Relaxed structures: Ta2MoSi2C5

The Si and Ta atoms of Ta2MoSi2C5 were arranged in different patterns on the sites that they share. All patterns used one cell of 20 atoms with 8 of these sites, and the atoms and the lattice relaxed.

Ta2MoSi2C5 (P3m1), P3m1 order with 43% unlike pairs, relaxed in r2SCAN (VASP):
{"group": "P3m1", "cell": {"a": 3.215, "c": 13.816}, "sites": [["C", "1a", 0, 0, 0.6571], ["C", "1b", "1/3", "2/3", 0.0435], ["C", "1b", "1/3", "2/3", 0.4329], ["C", "1c", "2/3", "1/3", 0.2574], ["C", "1c", "2/3", "1/3", 0.8635], ["Mo", "1a", 0, 0, 0.8013], ["Si", "1c", "2/3", "1/3", 0.0006], ["Si", "1c", "2/3", "1/3", 0.4019], ["Ta", "1b", "1/3", "2/3", 0.1982], ["Ta", "1b", "1/3", "2/3", 0.5936]]}

Ta2MoSi2C5 (P3m1), P3m1 order with 43% unlike pairs, relaxed in PBEsol (Quantum ESPRESSO):
{"group": "P3m1", "cell": {"a": 3.195, "c": 13.792}, "sites": [["C", "1a", 0, 0, 0.6577], ["C", "1b", "1/3", "2/3", 0.0431], ["C", "1b", "1/3", "2/3", 0.4337], ["C", "1c", "2/3", "1/3", 0.2581], ["C", "1c", "2/3", "1/3", 0.8629], ["Mo", "1a", 0, 0, 0.8011], ["Si", "1c", "2/3", "1/3", 0.001], ["Si", "1c", "2/3", "1/3", 0.4019], ["Ta", "1b", "1/3", "2/3", 0.1974], ["Ta", "1b", "1/3", "2/3", 0.5931]]}

Ta2MoSi2C5 (P3m1), P3m1 order with 36% unlike pairs, relaxed in r2SCAN (VASP):
{"group": "P3m1", "cell": {"a": 3.226, "c": 27.459}, "sites": [["C", "1a", 0, 0, 0.1739], ["C", "1a", 0, 0, 0.6733], ["C", "1b", "1/3", "2/3", 0.2842], ["C", "1b", "1/3", "2/3", 0.4635], ["C", "1b", "1/3", "2/3", 0.7835], ["C", "1b", "1/3", "2/3", 0.9795], ["C", "1c", "2/3", "1/3", 0.0701], ["C", "1c", "2/3", "1/3", 0.3744], ["C", "1c", "2/3", "1/3", 0.5702], ["C", "1c", "2/3", "1/3", 0.8718], ["Mo", "1a", 0, 0, 0.101], ["Mo", "1a", 0, 0, 0.5994], ["Si", "1b", "1/3", "2/3", 0.3949], ["Si", "1c", "2/3", "1/3", 0.0011], ["Si", "1c", "2/3", "1/3", 0.3034], ["Si", "1c", "2/3", "1/3", 0.8004], ["Ta", "1b", "1/3", "2/3", 0.205], ["Ta", "1b", "1/3", "2/3", 0.7029], ["Ta", "1b", "1/3", "2/3", 0.9017], ["Ta", "1c", "2/3", "1/3", 0.4957]]}

Ta2MoSi2C5 (P3m1), P3m1 order with 36% unlike pairs, relaxed in PBEsol (Quantum ESPRESSO):
{"group": "P3m1", "cell": {"a": 3.207, "c": 27.403}, "sites": [["C", "1a", 0, 0, 0.1736], ["C", "1a", 0, 0, 0.6729], ["C", "1b", "1/3", "2/3", 0.2842], ["C", "1b", "1/3", "2/3", 0.4635], ["C", "1b", "1/3", "2/3", 0.7833], ["C", "1b", "1/3", "2/3", 0.9796], ["C", "1c", "2/3", "1/3", 0.0704], ["C", "1c", "2/3", "1/3", 0.3745], ["C", "1c", "2/3", "1/3", 0.5703], ["C", "1c", "2/3", "1/3", 0.8716], ["Mo", "1a", 0, 0, 0.1012], ["Mo", "1a", 0, 0, 0.5995], ["Si", "1b", "1/3", "2/3", 0.3947], ["Si", "1c", "2/3", "1/3", 0.0009], ["Si", "1c", "2/3", "1/3", 0.3032], ["Si", "1c", "2/3", "1/3", 0.8], ["Ta", "1b", "1/3", "2/3", 0.2053], ["Ta", "1b", "1/3", "2/3", 0.7032], ["Ta", "1b", "1/3", "2/3", 0.902], ["Ta", "1c", "2/3", "1/3", 0.4959]]}

Ta2MoSi2C5 (P3m1), P3m1 order with 21% unlike pairs, relaxed in r2SCAN (VASP):
{"group": "P3m1", "cell": {"a": 3.21, "c": 27.726}, "sites": [["C", "1a", 0, 0, 0.1852], ["C", "1a", 0, 0, 0.6646], ["C", "1b", "1/3", "2/3", 0.2748], ["C", "1b", "1/3", "2/3", 0.4724], ["C", "1b", "1/3", "2/3", 0.7723], ["C", "1b", "1/3", "2/3", 0.988], ["C", "1c", "2/3", "1/3", 0.0778], ["C", "1c", "2/3", "1/3", 0.3636], ["C", "1c", "2/3", "1/3", 0.5622], ["C", "1c", "2/3", "1/3", 0.8802], ["Mo", "1a", 0, 0, 0.1086], ["Mo", "1a", 0, 0, 0.5929], ["Si", "1b", "1/3", "2/3", 0.2047], ["Si", "1c", "2/3", "1/3", 0.0079], ["Si", "1c", "2/3", "1/3", 0.2954], ["Si", "1c", "2/3", "1/3", 0.4936], ["Ta", "1b", "1/3", "2/3", 0.395], ["Ta", "1b", "1/3", "2/3", 0.6974], ["Ta", "1b", "1/3", "2/3", 0.9091], ["Ta", "1c", "2/3", "1/3", 0.8042]]}

Ta2MoSi2C5 (P3m1), P3m1 order with 21% unlike pairs, relaxed in PBEsol (Quantum ESPRESSO):
{"group": "P3m1", "cell": {"a": 3.191, "c": 27.653}, "sites": [["C", "1a", 0, 0, 0.1847], ["C", "1a", 0, 0, 0.6645], ["C", "1b", "1/3", "2/3", 0.2746], ["C", "1b", "1/3", "2/3", 0.4724], ["C", "1b", "1/3", "2/3", 0.7723], ["C", "1b", "1/3", "2/3", 0.9879], ["C", "1c", "2/3", "1/3", 0.0778], ["C", "1c", "2/3", "1/3", 0.3635], ["C", "1c", "2/3", "1/3", 0.5625], ["C", "1c", "2/3", "1/3", 0.8803], ["Mo", "1a", 0, 0, 0.1088], ["Mo", "1a", 0, 0, 0.5931], ["Si", "1b", "1/3", "2/3", 0.2043], ["Si", "1c", "2/3", "1/3", 0.0076], ["Si", "1c", "2/3", "1/3", 0.2951], ["Si", "1c", "2/3", "1/3", 0.4935], ["Ta", "1b", "1/3", "2/3", 0.3954], ["Ta", "1b", "1/3", "2/3", 0.6977], ["Ta", "1b", "1/3", "2/3", 0.9094], ["Ta", "1c", "2/3", "1/3", 0.8047]]}

Ta2MoSi2C5 (P3m1), P3m1 order with 0% unlike pairs, relaxed in r2SCAN (VASP):
{"group": "P3m1", "cell": {"a": 3.209, "c": 27.639}, "sites": [["C", "1a", 0, 0, 0.158], ["C", "1a", 0, 0, 0.6939], ["C", "1b", "1/3", "2/3", 0.2663], ["C", "1b", "1/3", "2/3", 0.4816], ["C", "1b", "1/3", "2/3", 0.7836], ["C", "1b", "1/3", "2/3", 0.9649], ["C", "1c", "2/3", "1/3", 0.0549], ["C", "1c", "2/3", "1/3", 0.3739], ["C", "1c", "2/3", "1/3", 0.5877], ["C", "1c", "2/3", "1/3", 0.8743], ["Mo", "1a", 0, 0, 0.0862], ["Mo", "1a", 0, 0, 0.6173], ["Si", "1b", "1/3", "2/3", 0.7144], ["Si", "1b", "1/3", "2/3", 0.8958], ["Si", "1c", "2/3", "1/3", 0.8051], ["Si", "1c", "2/3", "1/3", 0.9863], ["Ta", "1b", "1/3", "2/3", 0.1909], ["Ta", "1b", "1/3", "2/3", 0.4056], ["Ta", "1c", "2/3", "1/3", 0.2979], ["Ta", "1c", "2/3", "1/3", 0.5116]]}

Ta2MoSi2C5 (P3m1), P3m1 order with 0% unlike pairs, relaxed in PBEsol (Quantum ESPRESSO):
{"group": "P3m1", "cell": {"a": 3.19, "c": 27.575}, "sites": [["C", "1a", 0, 0, 0.1577], ["C", "1a", 0, 0, 0.6934], ["C", "1b", "1/3", "2/3", 0.2661], ["C", "1b", "1/3", "2/3", 0.4818], ["C", "1b", "1/3", "2/3", 0.7834], ["C", "1b", "1/3", "2/3", 0.9649], ["C", "1c", "2/3", "1/3", 0.0551], ["C", "1c", "2/3", "1/3", 0.374], ["C", "1c", "2/3", "1/3", 0.5876], ["C", "1c", "2/3", "1/3", 0.8742], ["Mo", "1a", 0, 0, 0.0863], ["Mo", "1a", 0, 0, 0.6174], ["Si", "1b", "1/3", "2/3", 0.714], ["Si", "1b", "1/3", "2/3", 0.8956], ["Si", "1c", "2/3", "1/3", 0.8048], ["Si", "1c", "2/3", "1/3", 0.9862], ["Ta", "1b", "1/3", "2/3", 0.1911], ["Ta", "1b", "1/3", "2/3", 0.4061], ["Ta", "1c", "2/3", "1/3", 0.2986], ["Ta", "1c", "2/3", "1/3", 0.5117]]}
